NiPt6Ge (P4/mmm)

This crystal was modelled from FePt6Si (P4/mmm; itself made from Ni3Fe by substitution) by replacing Fe by Ni, then replacing Si by Ge.

PBEsol: plane-wave DFT (VASP), gave the structure
SevenNet-0: machine-learned potential, relaxed for itself

Computing times, on virtual CPUs of a shared server
Method | k-points | One run
PBEsol (VASP) | 6×6×6 | 3.4 min on 16 CPUs
SevenNet-0 | n/a | under 1 s on 1 CPU
One run is the wall time to compute the 16-atom cell from scratch, at fixed geometry with those k-points, plus any analysis of its bands, orbitals and charges, which differs between methods.

A machine-learned potential finds that this structure, once disturbed, distorts and gains at least 10 meV per atom. The density of states is a broadened average over interpolated bands, and can be 20% or more from the value at the Fermi level itself. Bulk NiPt6Ge was computed with one antiparallel order, which can lower its symmetry. At its relaxed geometry under PBEsol, the parallel order ends within 15 meV per magnetic atom, so the true order is left open. The k-mesh alone can make changes of about 3% in the density of states, so its trend here is hardly resolved.

Formation energy (eV/atom): PBEsol gives −0.131, SevenNet-0 gives −0.175
Volume per atom (Å³): PBEsol gives 14.47, SevenNet-0 gives 15.01
Density of states within 0.4 eV of E_F (states/eV per atom): PBEsol gives 1.18

It has no band gap in PBEsol, and the states at the Fermi level are mainly Pt d and Ni d.

At 0 K, SevenNet-0 finds it unstable, with imaginary vibration at the zone centre (down to 44i cm⁻¹).

{"space_group": "P4/mmm (No. 123)", "abc_angstrom": [3.863, 3.863, 7.755], "angles": [90, 90, 90], "sites": [["Ge", "1b", 0, 0, 0.5], ["Ni", "1a", 0, 0, 0], ["Pt", "1c", 0.5, 0.5, 0], ["Pt", "4i", 0, 0.5, 0.2453], ["Pt", "1d", 0.5, 0.5, 0.5]]}